Relaxed structures: YSi3

In YSi3, one Si atom in 24 (site 2 of 2) was replaced by Co, Ni or In. All runs used one cell of 32 atoms, in which the atoms and the lattice relaxed.

YSi3 (I4/mmm), relaxed in BEEF-vdW (VASP):
{"group": "I4/mmm", "cell": {"a": 7.193, "c": 10.824}, "sites": [["Si", "8i", 0, 0.3281, 0], ["Si", "16m", 0.1857, 0.1857, 0.3887], ["Y", "4d", 0, 0.5, 0.25], ["Y", "4e", 0, 0, 0.1708]]}

Co substituting for Si (site 2 of 2) in YSi3 (I4/mmm), 1 in 24, relaxed in r2SCAN (our DFT code):
32
Lattice="-0.0336 7.2086 0.0005 7.2086 -0.0336 0.0005 -0.0008 -0.0008 -10.7643" pbc="T T T"
Si 7.196 2.339 -10.742
Si 2.339 7.196 -10.742
Si 4.884 4.884 -9.607
Si 4.901 2.251 -9.543
Si 2.251 4.901 -9.543
Si 2.163 2.163 -9.367
Y 7.163 7.163 -8.977
Y 7.163 3.639 -8.078
Y 3.639 7.163 -8.078
Y 3.606 3.606 -7.213
Co 1.412 1.412 -6.723
Si 5.885 5.885 -6.561
Si 6.337 1.239 -6.481
Si 1.239 6.337 -6.481
Si 3.448 1.189 -5.446
Si 1.189 3.448 -5.446
Si 5.94 3.586 -5.369
Si 3.586 5.94 -5.369
Si 1.245 1.245 -4.388
Si 5.769 1.347 -4.187
Si 1.347 5.769 -4.187
Si 5.796 5.796 -4.163
Y 3.586 3.586 -3.526
Y 3.562 -0.007 -2.691
Y -0.007 3.562 -2.691
Y 0.008 0.008 -1.876
Si 4.904 2.237 -1.167
Si 2.237 4.904 -1.167
Si 4.936 4.936 -1.226
Si 2.247 2.247 -1.12
Si 4.841 -0.022 -0.029
Si -0.022 4.841 -0.029

Co substituting for Si (site 2 of 2) in YSi3 (I4/mmm), 1 in 24, relaxed in PBEsol (our DFT code):
32
Lattice="-0.044 7.1376 0.0007 7.1376 -0.044 0.0007 -0.0011 -0.0011 -10.6442" pbc="T T T"
Si 2.341 -0.009 -10.62
Si -0.009 2.341 -10.62
Si 4.83 4.83 -9.49
Si 4.838 2.228 -9.417
Si 2.228 4.838 -9.417
Si 2.129 2.129 -9.193
Y 7.079 7.079 -8.878
Y 7.086 3.599 -7.986
Y 3.599 7.086 -7.986
Y 3.577 3.577 -7.12
Co 1.382 1.382 -6.693
Si 5.799 5.799 -6.509
Si 6.21 1.222 -6.433
Si 1.222 6.21 -6.433
Si 3.421 1.198 -5.402
Si 1.198 3.421 -5.402
Si 5.869 3.537 -5.301
Si 3.537 5.869 -5.301
Si 1.207 1.207 -4.343
Si 5.715 1.313 -4.101
Si 1.313 5.715 -4.101
Si 5.746 5.746 -4.083
Y 3.54 3.54 -3.5
Y 3.525 -0.001 -2.659
Y -0.001 3.525 -2.659
Y 0.012 0.012 -1.839
Si 4.888 4.888 -1.259
Si 4.858 2.222 -1.184
Si 2.222 4.858 -1.184
Si 2.237 2.237 -1.117
Si 4.81 -0.024 -0.03
Si -0.024 4.81 -0.03

Co substituting for Si (site 2 of 2) in YSi3 (I4/mmm), 1 in 24, relaxed in BEEF-vdW (VASP):
32
Lattice="-0.0422 7.1839 0.0007 7.1839 -0.0422 0.0007 -0.001 -0.001 -10.7443" pbc="T T T"
Si 2.363 -0.013 -10.721
Si -0.013 2.363 -10.721
Si 4.861 4.861 -9.586
Si 4.87 2.244 -9.518
Si 2.244 4.87 -9.518
Si 2.156 2.156 -9.322
Y 7.128 7.128 -8.962
Y 7.133 3.624 -8.06
Y 3.624 7.133 -8.06
Y 3.598 3.598 -7.188
Co 1.395 1.395 -6.751
Si 5.843 5.843 -6.556
Si 6.231 1.233 -6.493
Si 1.233 6.231 -6.493
Si 3.459 1.194 -5.44
Si 1.194 3.459 -5.44
Si 5.914 3.561 -5.351
Si 3.561 5.914 -5.351
Si 1.238 1.238 -4.373
Si 5.764 1.322 -4.16
Si 1.322 5.764 -4.16
Si 5.784 5.784 -4.141
Y 3.565 3.565 -3.525
Y 3.552 -0.005 -2.683
Y -0.005 3.552 -2.683
Y 0.012 0.012 -1.861
Si 4.884 2.234 -1.175
Si 2.234 4.884 -1.175
Si 4.914 4.914 -1.242
Si 2.244 2.244 -1.123
Si 4.832 -0.026 -0.029
Si -0.026 4.832 -0.029

Co substituting for Si (site 2 of 2) in YSi3 (I4/mmm), 1 in 24, relaxed in HSE06 (our DFT code):
32
Lattice="-0.0396 7.1851 -0.0028 7.1851 -0.0396 -0.0028 0.0042 0.0042 -10.7317" pbc="T T T"
Si 2.373 -0.005 -10.712
Si -0.005 2.373 -10.712
Si 4.867 4.867 -9.58
Si 4.877 2.251 -9.514
Si 2.251 4.877 -9.514
Si 2.172 2.172 -9.343
Y 7.139 7.139 -8.956
Y 7.139 3.623 -8.061
Y 3.623 7.139 -8.061
Y 3.598 3.598 -7.187
Co 1.405 1.405 -6.688
Si 5.858 5.858 -6.556
Si 6.316 1.229 -6.463
Si 1.229 6.316 -6.463
Si 3.441 1.181 -5.436
Si 1.181 3.441 -5.436
Si 5.917 3.57 -5.356
Si 3.57 5.917 -5.356
Si 1.231 1.231 -4.379
Si 5.754 1.33 -4.171
Si 1.33 5.754 -4.171
Si 5.786 5.786 -4.157
Y 3.573 3.573 -3.524
Y 3.552 -0.011 -2.684
Y -0.011 3.552 -2.684
Y 0.011 0.011 -1.864
Si 4.88 2.234 -1.168
Si 2.234 4.88 -1.168
Si 4.914 4.914 -1.232
Si 2.243 2.243 -1.131
Si 4.828 -0.025 -0.031
Si -0.025 4.828 -0.031

Ni substituting for Si (site 2 of 2) in YSi3 (I4/mmm), 1 in 24, relaxed in r2SCAN (our DFT code):
32
Lattice="-0.0261 7.198 0.0024 7.198 -0.0261 0.0024 -0.0036 -0.0036 -10.7922" pbc="T T T"
Si 2.366 -0.009 -10.779
Si -0.009 2.366 -10.779
Si 4.898 2.246 -9.575
Si 2.246 4.898 -9.575
Si 4.886 4.886 -9.62
Si 2.187 2.187 -9.452
Y 7.162 7.162 -8.987
Y 7.162 3.626 -8.096
Y 3.626 7.162 -8.096
Y 3.596 3.596 -7.223
Ni 1.36 1.36 -6.692
Si 5.869 5.869 -6.578
Si 6.195 1.26 -6.528
Si 1.26 6.195 -6.528
Si 3.463 1.208 -5.445
Si 1.208 3.463 -5.445
Si 5.941 3.583 -5.383
Si 3.583 5.941 -5.383
Si 1.277 1.277 -4.327
Si 5.787 1.339 -4.197
Si 1.339 5.787 -4.197
Si 5.811 5.811 -4.183
Y 3.588 3.588 -3.535
Y 3.573 0.002 -2.698
Y 0.002 3.573 -2.698
Y 0.01 0.01 -1.868
Si 4.913 2.239 -1.173
Si 2.239 4.913 -1.173
Si 4.926 4.926 -1.215
Si 2.243 2.243 -1.141
Si 7.179 4.809 -0.017
Si 4.809 7.179 -0.017

Ni substituting for Si (site 2 of 2) in YSi3 (I4/mmm), 1 in 24, relaxed in PBEsol (our DFT code):
32
Lattice="-0.0321 7.1322 0.0024 7.1322 -0.0321 0.0024 -0.0036 -0.0036 -10.6681" pbc="T T T"
Si 2.333 -0.009 -10.651
Si -0.009 2.333 -10.651
Si 4.837 4.837 -9.496
Si 4.842 2.226 -9.443
Si 2.226 4.842 -9.443
Si 2.156 2.156 -9.287
Y 7.086 7.086 -8.888
Y 7.09 3.591 -8.003
Y 3.591 7.09 -8.003
Y 3.569 3.569 -7.133
Ni 1.355 1.355 -6.666
Si 6.111 1.246 -6.471
Si 5.802 5.802 -6.523
Si 1.246 6.111 -6.471
Si 3.444 1.211 -5.393
Si 1.211 3.444 -5.393
Si 5.873 3.544 -5.317
Si 3.544 5.873 -5.317
Si 1.242 1.242 -4.282
Si 5.736 1.312 -4.113
Si 1.312 5.736 -4.113
Si 5.762 5.762 -4.103
Y 3.548 3.548 -3.506
Y 3.535 0.002 -2.665
Y 0.002 3.535 -2.665
Y 0.01 0.01 -1.833
Si 4.864 2.225 -1.187
Si 2.225 4.864 -1.187
Si 4.883 4.883 -1.24
Si 2.234 2.234 -1.138
Si 4.805 -0.019 -0.02
Si -0.019 4.805 -0.02

Ni substituting for Si (site 2 of 2) in YSi3 (I4/mmm), 1 in 24, relaxed in BEEF-vdW (VASP):
32
Lattice="-0.0313 7.1787 0.0037 7.1787 -0.0313 0.0037 -0.0055 -0.0055 -10.7642" pbc="T T T"
Si 2.353 -0.013 -10.748
Si -0.013 2.353 -10.748
Si 4.865 4.865 -9.587
Si 4.87 2.238 -9.54
Si 2.238 4.87 -9.54
Si 2.179 2.179 -9.402
Y 7.132 7.132 -8.965
Y 7.133 3.613 -8.073
Y 3.613 7.133 -8.073
Y 3.589 3.589 -7.193
Ni 1.36 1.36 -6.719
Si 5.844 5.844 -6.565
Si 6.116 1.259 -6.532
Si 1.259 6.116 -6.532
Si 3.481 1.208 -5.429
Si 1.208 3.481 -5.429
Si 5.918 3.568 -5.362
Si 3.568 5.918 -5.362
Si 1.274 1.274 -4.304
Si 5.787 1.32 -4.171
Si 1.32 5.787 -4.171
Si 5.8 5.8 -4.155
Y 3.572 3.572 -3.528
Y 3.563 0 -2.687
Y 0 3.563 -2.687
Y 0.009 0.009 -1.852
Si 4.894 2.237 -1.18
Si 2.237 4.894 -1.18
Si 4.908 4.908 -1.226
Si 2.242 2.242 -1.141
Si 4.827 -0.022 -0.018
Si -0.022 4.827 -0.018

Ni substituting for Si (site 2 of 2) in YSi3 (I4/mmm), 1 in 24, relaxed in HSE06 (our DFT code):
32
Lattice="-0.0311 7.1809 0.001 7.1809 -0.0311 0.001 -0.0015 -0.0015 -10.7493" pbc="T T T"
Si 2.363 -0.008 -10.739
Si -0.008 2.363 -10.739
Si 4.87 4.87 -9.582
Si 4.874 2.244 -9.533
Si 2.244 4.874 -9.533
Si 2.195 2.195 -9.41
Y 7.14 7.14 -8.96
Y 7.137 3.612 -8.07
Y 3.612 7.137 -8.07
Y 3.591 3.591 -7.187
Ni 1.362 1.362 -6.672
Si 5.851 5.851 -6.564
Si 6.198 1.242 -6.499
Si 1.242 6.198 -6.499
Si 3.46 1.201 -5.424
Si 1.201 3.46 -5.424
Si 5.922 3.57 -5.361
Si 3.57 5.922 -5.361
Si 1.269 1.269 -4.309
Si 5.776 1.326 -4.172
Si 1.326 5.776 -4.172
Si 5.798 5.798 -4.166
Y 3.577 3.577 -3.525
Y 3.564 -0.001 -2.688
Y -0.001 3.564 -2.688
Y 0.01 0.01 -1.856
Si 4.897 2.237 -1.174
Si 2.237 4.897 -1.174
Si 4.906 4.906 -1.22
Si 2.238 2.238 -1.143
Si 7.159 4.792 -0.021
Si 4.792 7.159 -0.021

In substituting for Si (site 2 of 2) in YSi3 (I4/mmm), 1 in 24, relaxed in r2SCAN (our DFT code):
32
Lattice="-0.0029 7.2779 0.0187 7.2779 -0.0029 0.0187 -0.0279 -0.0279 -10.8633" pbc="T T T"
Si 7.241 2.35 -10.834
Si 2.35 7.241 -10.834
Si 4.951 2.247 -9.654
Si 4.915 4.915 -9.659
Si 2.247 4.951 -9.654
Si 2.226 2.226 -9.628
Y 7.193 7.193 -9.052
Y 7.214 3.678 -8.148
Y 3.678 7.214 -8.148
Y 3.616 3.616 -7.249
In 1.281 1.281 -6.694
Si 5.832 1.41 -6.656
Si 1.41 5.832 -6.656
Si 5.907 5.907 -6.596
Si 6.035 3.648 -5.4
Si 3.648 6.035 -5.4
Si 3.676 1.244 -5.345
Si 1.244 3.676 -5.345
Si 5.92 1.354 -4.233
Si 1.354 5.92 -4.233
Si 5.95 5.95 -4.208
Si 1.473 1.473 -4.042
Y 3.658 3.658 -3.513
Y 7.24 3.64 -2.673
Y 3.64 7.24 -2.673
Y 0.007 0.007 -1.864
Si 4.982 2.243 -1.185
Si 2.257 2.257 -1.2
Si 2.243 4.982 -1.185
Si 4.993 4.993 -1.175
Si 7.258 4.865 -0.002
Si 4.865 7.258 -0.002

In substituting for Si (site 2 of 2) in YSi3 (I4/mmm), 1 in 24, relaxed in PBEsol (our DFT code):
32
Lattice="-0.0038 7.2113 0.017 7.2113 -0.0038 0.017 -0.0255 -0.0255 -10.7275" pbc="T T T"
Si 2.225 2.225 -9.493
Si 4.897 2.226 -9.505
Si 2.226 4.897 -9.505
Si 4.876 4.876 -9.513
Y 7.132 7.132 -8.946
Y 7.144 3.633 -8.05
Y 3.633 7.144 -8.05
Y 3.589 3.589 -7.148
In 1.273 1.273 -6.617
Si 5.775 1.382 -6.611
Si 1.382 5.775 -6.611
Si 5.876 5.876 -6.543
Si 3.647 1.244 -5.278
Si 1.244 3.647 -5.278
Si 5.967 3.614 -5.331
Si 3.614 5.967 -5.331
Si 5.897 1.337 -4.157
Si 1.337 5.897 -4.157
Si 5.895 5.895 -4.133
Si 1.449 1.449 -3.95
Y 3.619 3.619 -3.485
Y 7.177 3.617 -2.643
Y 3.617 7.177 -2.643
Y -0.002 -0.002 -1.826
Si 2.231 2.231 -1.23
Si 4.932 2.236 -1.199
Si 2.236 4.932 -1.199
Si 4.926 4.926 -1.186
Si 7.2 2.343 0.021
Si 7.19 4.832 0.002
Si 2.343 7.2 0.021
Si 4.832 7.19 0.002

In substituting for Si (site 2 of 2) in YSi3 (I4/mmm), 1 in 24, relaxed in BEEF-vdW (VASP):
32
Lattice="-0.0041 7.2647 0.0194 7.2647 -0.0041 0.0194 -0.0289 -0.0289 -10.8269" pbc="T T T"
Si 2.234 2.234 -9.588
Si 4.928 2.242 -9.61
Si 2.242 4.928 -9.61
Si 4.901 4.901 -9.613
Y 7.176 7.176 -9.029
Y 7.192 3.665 -8.123
Y 3.665 7.192 -8.123
Y 3.612 3.612 -7.213
In 1.275 1.275 -6.665
Si 5.809 1.399 -6.659
Si 1.399 5.809 -6.659
Si 5.913 5.913 -6.586
Si 6.02 3.642 -5.379
Si 3.642 6.02 -5.379
Si 3.678 1.245 -5.32
Si 1.245 3.678 -5.32
Si 5.934 1.345 -4.212
Si 1.345 5.934 -4.212
Si 5.944 5.944 -4.183
Si 1.47 1.47 -3.984
Y 3.649 3.649 -3.509
Y 7.224 3.641 -2.663
Y 3.641 7.224 -2.663
Y 0.001 0.001 -1.846
Si 2.25 2.25 -1.221
Si 4.966 2.246 -1.194
Si 2.246 4.966 -1.194
Si 4.966 4.966 -1.178
Si 7.253 2.367 0.026
Si 7.241 4.858 0.001
Si 4.858 7.241 0.001
Si 2.367 7.253 0.026

In substituting for Si (site 2 of 2) in YSi3 (I4/mmm), 1 in 24, relaxed in HSE06 (our DFT code):
32
Lattice="0.0011 7.2591 0.0189 7.2591 0.0011 0.0189 -0.0282 -0.0282 -10.8225" pbc="T T T"
Si 7.225 2.349 -10.791
Si 2.349 7.225 -10.791
Si 2.23 2.23 -9.587
Si 4.932 2.25 -9.614
Si 2.25 4.932 -9.614
Si 4.896 4.896 -9.616
Y 7.176 7.176 -9.022
Y 7.198 3.673 -8.117
Y 3.673 7.198 -8.117
Y 3.606 3.606 -7.212
In 1.271 1.271 -6.666
Si 5.819 1.407 -6.643
Si 1.407 5.819 -6.643
Si 5.908 5.908 -6.574
Si 6.023 3.644 -5.382
Si 3.644 6.023 -5.382
Si 3.663 1.241 -5.32
Si 1.241 3.663 -5.32
Si 5.92 1.343 -4.219
Si 1.343 5.92 -4.219
Si 5.948 5.948 -4.186
Si 1.46 1.46 -4.017
Y 3.652 3.652 -3.507
Y 7.221 3.633 -2.663
Y 3.633 7.221 -2.663
Y 0.007 0.007 -1.849
Si 4.96 2.245 -1.184
Si 2.265 2.265 -1.2
Si 2.245 4.96 -1.184
Si 4.974 4.974 -1.172
Si 7.24 4.855 -0.004
Si 4.855 7.24 -0.004
